Relaxed structures: Hf3AlN

In Hf3AlN, one Hf atom in 18 (15-fold site) was replaced by Ta, W or Bi. All runs used one cell of 30 atoms, in which the atoms and the lattice relaxed.

Ta substituting for Hf (15-fold site) in Hf3AlN (Cmcm), 1 in 18, relaxed in r2SCAN:
30
Lattice="4.9451 -5.6503 -0.0065 -4.9451 -5.6503 -0.0065 0 -0.0101 -8.839" pbc="T T T"
Ta -3.297 -7.115 -8.486
Hf -0.011 -7.125 -8.479
Hf 3.308 -7.125 -8.479
Al -1.678 -8.498 -6.655
Hf 0 -10.817 -6.649
Al 1.648 -8.517 -6.638
Hf -1.649 -5.167 -6.642
Hf 1.648 -5.172 -6.638
Al 0.029 -2.848 -6.648
Hf -3.297 -7.108 -4.804
Hf 0 -7.112 -4.801
Hf 3.297 -7.112 -4.801
N -1.643 -5.655 -4.425
N 1.648 -5.653 -4.422
N 4.94 -5.655 -4.425
Hf -3.297 -4.202 -4.054
Hf -0.001 -4.194 -4.047
Hf 3.298 -4.194 -4.047
Al 0.007 -8.448 -2.225
Hf -1.655 -6.156 -2.208
Hf 1.648 -6.146 -2.211
Al -1.655 -2.797 -2.219
Al 1.648 -2.777 -2.186
Hf 0.007 -0.506 -2.202
Hf -3.297 -4.209 -0.37
Hf 0 -4.182 -0.37
Hf 3.296 -4.182 -0.37
N -4.93 -5.662 -0.006
N -1.664 -5.662 -0.006
N 1.648 -5.65 -0.006

Ta substituting for Hf (15-fold site) in Hf3AlN (Cmcm), 1 in 18, relaxed in PBEsol:
30
Lattice="4.914 -5.6169 -0.007 -4.914 -5.6169 -0.007 0 -0.011 -8.8075" pbc="T T T"
N -4.9 -5.641 -8.813
N -1.652 -5.641 -8.813
N 1.638 -5.629 -8.812
Ta -3.276 -7.057 -8.465
Hf -0.01 -7.08 -8.459
Hf 3.286 -7.08 -8.459
Hf 0 -10.765 -6.624
Al 1.638 -8.462 -6.615
Al -1.668 -8.444 -6.632
Hf 1.638 -5.155 -6.614
Hf -1.638 -5.148 -6.617
Al 0.03 -2.827 -6.625
Hf -3.276 -7.063 -4.779
Hf 0 -7.066 -4.778
Hf 3.276 -7.066 -4.778
N -1.633 -5.621 -4.41
N 1.638 -5.62 -4.407
N 4.909 -5.621 -4.41
Hf -3.276 -4.181 -4.049
Hf 0 -4.174 -4.042
Hf 3.276 -4.174 -4.042
Al 0.006 -8.404 -2.218
Hf -1.644 -6.109 -2.203
Hf 1.638 -6.098 -2.204
Al -1.644 -2.787 -2.211
Al 1.638 -2.768 -2.177
Hf 0.006 -0.492 -2.196
Hf -3.276 -4.187 -0.362
Hf -0.002 -4.165 -0.36
Hf 3.278 -4.165 -0.36

Ta substituting for Hf (15-fold site) in Hf3AlN (Cmcm), 1 in 18, relaxed in HSE06:
30
Lattice="4.9457 -5.6594 -0.0072 -4.9457 -5.6594 -0.0072 0 -0.0113 -8.8521" pbc="T T T"
N 1.649 -5.669 -8.858
Ta -3.297 -7.115 -8.506
Hf -0.011 -7.131 -8.498
Hf 3.308 -7.131 -8.498
Hf -0.002 -10.836 -6.66
Al -1.677 -8.508 -6.666
Hf -1.647 -5.177 -6.653
Al 0.029 -2.849 -6.659
Al 1.649 -8.53 -6.648
Hf 1.649 -5.18 -6.648
Hf -3.297 -7.114 -4.808
Hf 0.001 -7.116 -4.804
Hf 3.296 -7.116 -4.804
N -1.643 -5.665 -4.433
N 1.649 -5.663 -4.429
N 4.94 -5.665 -4.433
Hf -3.297 -4.218 -4.066
Hf -0.002 -4.209 -4.057
Hf 3.299 -4.209 -4.057
Al 0.008 -8.465 -2.231
Hf -1.656 -6.167 -2.212
Hf 1.649 -6.154 -2.215
Al -1.657 -2.805 -2.223
Al 1.649 -2.784 -2.188
Hf 0.007 -0.508 -2.205
Hf -3.297 -4.226 -0.365
Hf -0.001 -4.196 -0.366
Hf 3.299 -4.196 -0.366
N -4.93 -5.672 -0.007
N -1.664 -5.672 -0.007

W substituting for Hf (15-fold site) in Hf3AlN (Cmcm), 1 in 18, relaxed in r2SCAN:
30
Lattice="4.9332 -5.6336 -0.0145 -4.9332 -5.6336 -0.0145 0 -0.0228 -8.8261" pbc="T T T"
N 1.644 -5.647 -8.837
W -3.289 -7.151 -8.494
Hf -0.016 -7.123 -8.484
Hf 3.305 -7.123 -8.484
Hf 0.001 -10.798 -6.668
Al -1.692 -8.462 -6.666
Hf -1.646 -5.165 -6.654
Al 0.048 -2.828 -6.652
Al 1.644 -8.505 -6.642
Hf 1.644 -5.167 -6.636
Hf -3.289 -7.086 -4.797
Hf 0.002 -7.097 -4.811
Hf 3.286 -7.097 -4.811
N -1.634 -5.646 -4.421
N 1.644 -5.639 -4.421
N 4.923 -5.646 -4.421
Hf -3.289 -4.2 -4.054
Hf -0.004 -4.186 -4.041
Hf 3.293 -4.186 -4.041
Al 0.019 -8.427 -2.238
Hf -1.652 -6.154 -2.199
Hf 1.644 -6.127 -2.212
Al -1.663 -2.794 -2.224
Al 1.644 -2.763 -2.176
Hf 0.008 -0.521 -2.185
Hf -3.289 -4.213 -0.364
Hf 0.006 -4.147 -0.373
Hf 3.283 -4.147 -0.373
N -4.917 -5.646 -0.017
N -1.661 -5.646 -0.017

W substituting for Hf (15-fold site) in Hf3AlN (Cmcm), 1 in 18, relaxed in PBEsol:
30
Lattice="4.9016 -5.6 -0.0151 -4.9016 -5.6 -0.0151 0 -0.0236 -8.7979" pbc="T T T"
N 1.634 -5.62 -8.805
W -3.268 -7.066 -8.484
Hf -0.015 -7.079 -8.47
Hf 3.283 -7.079 -8.47
Hf 0.002 -10.745 -6.643
Al -1.687 -8.407 -6.648
Al 1.634 -8.449 -6.622
Hf 1.634 -5.157 -6.613
Hf -1.636 -5.145 -6.628
Al 0.054 -2.807 -6.633
Hf 0.002 -7.052 -4.788
Hf 3.266 -7.052 -4.788
Hf -3.268 -7.043 -4.77
N -1.624 -5.611 -4.407
N 1.634 -5.607 -4.406
N 4.891 -5.611 -4.407
Hf -3.268 -4.177 -4.053
Hf -0.002 -4.164 -4.04
Hf 3.27 -4.164 -4.04
Al 0.018 -8.384 -2.233
Hf -1.641 -6.107 -2.198
Hf 1.634 -6.078 -2.206
Al -1.651 -2.784 -2.218
Al 1.634 -2.754 -2.162
Hf 0.007 -0.507 -2.183
Hf -3.268 -4.19 -0.356
Hf 0.001 -4.136 -0.361
Hf 3.266 -4.136 -0.361
N -4.886 -5.616 -0.015
N -1.649 -5.616 -0.015

W substituting for Hf (15-fold site) in Hf3AlN (Cmcm), 1 in 18, relaxed in HSE06:
30
Lattice="4.934 -5.642 -0.0158 -4.934 -5.642 -0.0158 0 -0.0249 -8.8388" pbc="T T T"
N 1.645 -5.655 -8.848
W -3.289 -7.144 -8.52
Hf -0.015 -7.131 -8.505
Hf 3.304 -7.131 -8.505
Hf -0.003 -10.817 -6.681
Al -1.695 -8.469 -6.681
Al 1.645 -8.518 -6.652
Hf -1.642 -5.175 -6.666
Al 0.05 -2.827 -6.665
Hf 1.645 -5.179 -6.645
Hf -3.289 -7.091 -4.801
Hf 0.005 -7.101 -4.816
Hf 3.285 -7.101 -4.816
N -1.635 -5.657 -4.428
N 4.924 -5.657 -4.428
N 1.645 -5.649 -4.427
Hf -3.289 -4.217 -4.065
Hf -0.005 -4.202 -4.051
Hf 3.295 -4.202 -4.051
Al 0.02 -8.444 -2.245
Hf -1.651 -6.166 -2.203
Hf 1.645 -6.133 -2.215
Al -1.665 -2.802 -2.229
Al 1.645 -2.768 -2.175
Hf 0.007 -0.524 -2.187
Hf -3.289 -4.231 -0.357
Hf 0.005 -4.16 -0.368
Hf 3.284 -4.16 -0.368
N -4.918 -5.654 -0.02
N -1.661 -5.654 -0.02

Bi substituting for Hf (15-fold site) in Hf3AlN (Cmcm), 1 in 18, relaxed in r2SCAN:
30
Lattice="5.0043 -5.7386 0.0153 -5.0043 -5.7386 0.0153 0 0.0243 -8.8338" pbc="T T T"
Hf 0.033 -7.107 -8.46
Hf 3.303 -7.107 -8.46
Bi -3.336 -7.567 -8.283
Hf 0.043 -11.036 -6.63
Al 1.668 -8.658 -6.624
Hf -1.711 -5.297 -6.645
Hf 1.668 -5.137 -6.585
Al -1.451 -8.689 -6.52
Al -0.217 -2.951 -6.535
Hf 0.02 -7.176 -4.768
Hf 3.316 -7.176 -4.768
Hf -3.336 -7.251 -4.746
N -1.679 -5.755 -4.38
N 1.668 -5.701 -4.421
N 0.011 -0.017 -4.396
Hf -3.336 -4.288 -4.045
Hf -0.029 -4.25 -4.006
Hf 3.365 -4.25 -4.006
Al 1.668 -2.844 -2.323
Al 0.076 -8.526 -2.176
Hf -1.64 -6.262 -2.177
Hf 1.668 -6.165 -2.218
Al -1.744 -2.788 -2.191
Hf -0.028 -0.524 -2.192
Hf -3.336 -4.362 -0.359
Hf 0.013 -4.187 -0.412
Hf 3.323 -4.187 -0.412
N 1.668 -5.665 0.007
N -1.482 -5.583 -0.041
N 4.818 -5.583 -0.041

Bi substituting for Hf (15-fold site) in Hf3AlN (Cmcm), 1 in 18, relaxed in PBEsol:
30
Lattice="4.9709 -5.702 0.0117 -4.9709 -5.702 0.0117 0 0.0187 -8.801" pbc="T T T"
Hf 0.028 -7.067 -8.438
Hf 3.286 -7.067 -8.438
Bi -3.314 -7.474 -8.319
Hf 0.036 -10.974 -6.608
Al 1.657 -8.601 -6.599
Hf -1.693 -5.272 -6.619
Hf 1.657 -5.145 -6.564
Al -1.465 -8.631 -6.507
Al -0.192 -2.929 -6.519
Hf -3.314 -7.19 -4.724
Hf 0.017 -7.132 -4.747
Hf 3.297 -7.132 -4.747
N -1.666 -5.722 -4.368
N 1.657 -5.673 -4.401
N 0.009 -0.02 -4.38
Hf -3.314 -4.268 -4.036
Hf -0.028 -4.24 -4.004
Hf 3.342 -4.24 -4.004
Al 1.657 -2.84 -2.322
Al 0.065 -8.482 -2.174
Hf -1.644 -6.211 -2.168
Hf 1.657 -6.12 -2.208
Al -1.722 -2.78 -2.185
Hf -0.013 -0.509 -2.179
Hf -3.314 -4.339 -0.352
Hf 0.025 -4.162 -0.401
Hf 3.289 -4.162 -0.401
N 1.657 -5.632 0.007
N -1.47 -5.548 -0.034
N 4.784 -5.548 -0.034

Bi substituting for Hf (15-fold site) in Hf3AlN (Cmcm), 1 in 18, relaxed in HSE06:
30
Lattice="5.0114 -5.7468 0.0115 -5.0114 -5.7468 0.0115 0 0.0186 -8.8431" pbc="T T T"
Hf 0.031 -7.116 -8.475
Hf 3.31 -7.116 -8.475
Bi -3.341 -7.563 -8.342
Hf -1.709 -5.298 -6.654
Hf 0.039 -11.045 -6.642
Al 1.67 -8.669 -6.638
Hf 1.67 -5.165 -6.593
Al -1.473 -8.696 -6.536
Al -0.197 -2.949 -6.547
Hf 0.015 -7.187 -4.779
Hf 3.326 -7.187 -4.779
Hf -3.341 -7.249 -4.743
N -1.681 -5.765 -4.383
N 1.67 -5.718 -4.428
N 0.011 -0.018 -4.395
Hf -3.341 -4.303 -4.052
Hf -0.026 -4.272 -4.021
Hf 3.367 -4.272 -4.021
Al 1.67 -2.863 -2.335
Al 0.07 -8.546 -2.183
Hf -1.644 -6.274 -2.176
Hf 1.67 -6.183 -2.225
Al -1.741 -2.799 -2.195
Hf -0.027 -0.527 -2.187
Hf -3.341 -4.379 -0.356
Hf 0.02 -4.197 -0.409
Hf 3.321 -4.197 -0.409
N 1.67 -5.674 0.003
N -1.475 -5.589 -0.036
N 4.816 -5.589 -0.036
